Relaxed structures: Rb5NaO2Te

One point defect at a time was put into Rb5NaO2Te: O vacancy; Na vacancy; Te-on-Na antisite. The perfect cell has 36 atoms. Its lattice was held, and the atoms relaxed.

Rb5NaO2Te (P4/mmm), relaxed in r2SCAN+D3(BJ)-ATM:
{"group": "P4/mmm", "cell": {"a": 5.532, "c": 10.311}, "sites": [["Na", "1b", 0, 0, 0.5], ["O", "2g", 0, 0, 0.2908], ["Rb", "1a", 0, 0, 0], ["Rb", "4i", 0, 0.5, 0.2411], ["Te", "1c", 0.5, 0.5, 0]]}

A neutral O vacancy in Rb5NaO2Te (P4/mmm), 36-atom cell, relaxed in r2SCAN:
{"group": "I4mm", "cell": {"a": 11.133, "c": 20.727}, "sites": [["Na", "2a", 0, 0, 0.2661], ["Na", "2a", 0, 0, 0.7504], ["Na", "4b", 0, 0.5, 0.2509], ["O", "2a", 0, 0, 0.369], ["O", "2a", 0, 0, 0.6464], ["O", "2a", 0, 0, 0.8547], ["O", "4b", 0, 0.5, 0.1453], ["O", "4b", 0, 0.5, 0.3557], ["Rb", "2a", 0, 0, 0.5012], ["Rb", "2a", 0, 0, 0.9844], ["Rb", "4b", 0, 0.5, 0.4939], ["Rb", "8d", 0, 0.2471, 0.6208], ["Rb", "8d", 0, 0.2491, 0.3803], ["Rb", "8d", 0, 0.253, 0.8755], ["Rb", "8d", 0, 0.2694, 0.1202], ["Te", "8c", 0.2459, 0.2459, 0.0012]]}

A neutral O vacancy in Rb5NaO2Te (P4/mmm), 36-atom cell, relaxed in PBEsol:
{"group": "I4mm", "cell": {"a": 11.02, "c": 20.562}, "sites": [["Na", "2a", 0, 0, 0.2642], ["Na", "2a", 0, 0, 0.7506], ["Na", "4b", 0, 0.5, 0.2508], ["O", "2a", 0, 0, 0.3682], ["O", "2a", 0, 0, 0.6455], ["O", "2a", 0, 0, 0.8559], ["O", "4b", 0, 0.5, 0.1442], ["O", "4b", 0, 0.5, 0.3566], ["Rb", "2a", 0, 0, 0.5006], ["Rb", "2a", 0, 0, 0.9852], ["Rb", "4b", 0, 0.5, 0.4942], ["Rb", "8d", 0, 0.2469, 0.6202], ["Rb", "8d", 0, 0.2492, 0.3803], ["Rb", "8d", 0, 0.2529, 0.8763], ["Rb", "8d", 0, 0.2689, 0.1204], ["Te", "8c", 0.2459, 0.2459, 0.0013]]}

A neutral O vacancy in Rb5NaO2Te (P4/mmm), 36-atom cell, relaxed in r2SCAN+D3(BJ)-ATM:
{"group": "I4mm", "cell": {"a": 11.064, "c": 20.623}, "sites": [["Na", "2a", 0, 0, 0.2654], ["Na", "2a", 0, 0, 0.7506], ["Na", "4b", 0, 0.5, 0.2505], ["O", "2a", 0, 0, 0.3685], ["O", "2a", 0, 0, 0.6464], ["O", "2a", 0, 0, 0.8549], ["O", "4b", 0, 0.5, 0.1448], ["O", "4b", 0, 0.5, 0.3554], ["Rb", "2a", 0, 0, 0.5012], ["Rb", "2a", 0, 0, 0.985], ["Rb", "4b", 0, 0.5, 0.4944], ["Rb", "8d", 0, 0.2472, 0.6209], ["Rb", "8d", 0, 0.2493, 0.3801], ["Rb", "8d", 0, 0.2529, 0.8754], ["Rb", "8d", 0, 0.2681, 0.1206], ["Te", "8c", 0.2459, 0.2459, 0.0012]]}

A neutral Na vacancy in Rb5NaO2Te (P4/mmm), 36-atom cell, spin-polarized, relaxed in r2SCAN:
{"group": "I4/mmm", "cell": {"a": 11.133, "c": 20.727}, "sites": [["Na", "2b", 0, 0, 0.5], ["Na", "4c", 0, 0.5, 0], ["O", "4e", 0, 0, 0.123], ["O", "4e", 0, 0, 0.3963], ["O", "8g", 0, 0.5, 0.1045], ["Rb", "4d", 0, 0.5, 0.25], ["Rb", "4e", 0, 0, 0.2554], ["Rb", "16n", 0, 0.2456, 0.1274], ["Rb", "16n", 0, 0.25, 0.3696], ["Te", "8f", 0.25, 0.25, 0.25]]}

A neutral Na vacancy in Rb5NaO2Te (P4/mmm), 36-atom cell, spin-polarized, relaxed in PBEsol:
{"group": "I4/mmm", "cell": {"a": 11.02, "c": 20.562}, "sites": [["Na", "2b", 0, 0, 0.5], ["Na", "4c", 0, 0.5, 0], ["O", "4e", 0, 0, 0.1236], ["O", "4e", 0, 0, 0.3954], ["O", "8g", 0, 0.5, 0.1055], ["Rb", "4d", 0, 0.5, 0.25], ["Rb", "4e", 0, 0, 0.2552], ["Rb", "16n", 0, 0.2452, 0.1279], ["Rb", "16n", 0, 0.25, 0.369], ["Te", "8f", 0.25, 0.25, 0.25]]}

A neutral Na vacancy in Rb5NaO2Te (P4/mmm), 36-atom cell, spin-polarized, relaxed in r2SCAN+D3(BJ)-ATM:
{"group": "I4/mmm", "cell": {"a": 11.064, "c": 20.623}, "sites": [["Na", "2b", 0, 0, 0.5], ["Na", "4c", 0, 0.5, 0], ["O", "4e", 0, 0, 0.1218], ["O", "4e", 0, 0, 0.3962], ["O", "8g", 0, 0.5, 0.1046], ["Rb", "4d", 0, 0.5, 0.25], ["Rb", "4e", 0, 0, 0.2549], ["Rb", "16n", 0, 0.2458, 0.1266], ["Rb", "16n", 0, 0.2499, 0.3696], ["Te", "8f", 0.25, 0.25, 0.25]]}

A neutral Te-on-Na antisite in Rb5NaO2Te (P4/mmm), 36-atom cell, spin-polarized, relaxed in r2SCAN:
{"group": "I4/mmm", "cell": {"a": 11.133, "c": 20.727}, "sites": [["Na", "2b", 0, 0, 0.5], ["Na", "4c", 0, 0.5, 0], ["O", "4e", 0, 0, 0.1041], ["O", "4e", 0, 0, 0.3951], ["O", "8g", 0, 0.5, 0.1046], ["Rb", "4d", 0, 0.5, 0.25], ["Rb", "4e", 0, 0, 0.2513], ["Rb", "16n", 0, 0.25, 0.3701], ["Rb", "16n", 0, 0.2532, 0.1239], ["Te", "2a", 0, 0, 0], ["Te", "8f", 0.25, 0.25, 0.25]]}

A neutral Te-on-Na antisite in Rb5NaO2Te (P4/mmm), 36-atom cell, spin-polarized, relaxed in PBEsol:
{"group": "I4/mmm", "cell": {"a": 11.02, "c": 20.562}, "sites": [["Na", "2b", 0, 0, 0.5], ["Na", "4c", 0, 0.5, 0], ["O", "4e", 0, 0, 0.1052], ["O", "4e", 0, 0, 0.3941], ["O", "8g", 0, 0.5, 0.1056], ["Rb", "4d", 0, 0.5, 0.25], ["Rb", "4e", 0, 0, 0.2506], ["Rb", "16n", 0, 0.2497, 0.3693], ["Rb", "16n", 0, 0.2531, 0.124], ["Te", "2a", 0, 0, 0], ["Te", "8f", 0.25, 0.25, 0.25]]}

A neutral Te-on-Na antisite in Rb5NaO2Te (P4/mmm), 36-atom cell, spin-polarized, relaxed in r2SCAN+D3(BJ)-ATM:
{"group": "I4/mmm", "cell": {"a": 11.064, "c": 20.623}, "sites": [["Na", "2b", 0, 0, 0.5], ["Na", "4c", 0, 0.5, 0], ["O", "4e", 0, 0, 0.1044], ["O", "4e", 0, 0, 0.3951], ["O", "8g", 0, 0.5, 0.1047], ["Rb", "4d", 0, 0.5, 0.25], ["Rb", "4e", 0, 0, 0.2513], ["Rb", "16n", 0, 0.25, 0.3703], ["Rb", "16n", 0, 0.2531, 0.124], ["Te", "2a", 0, 0, 0], ["Te", "8f", 0.25, 0.25, 0.25]]}
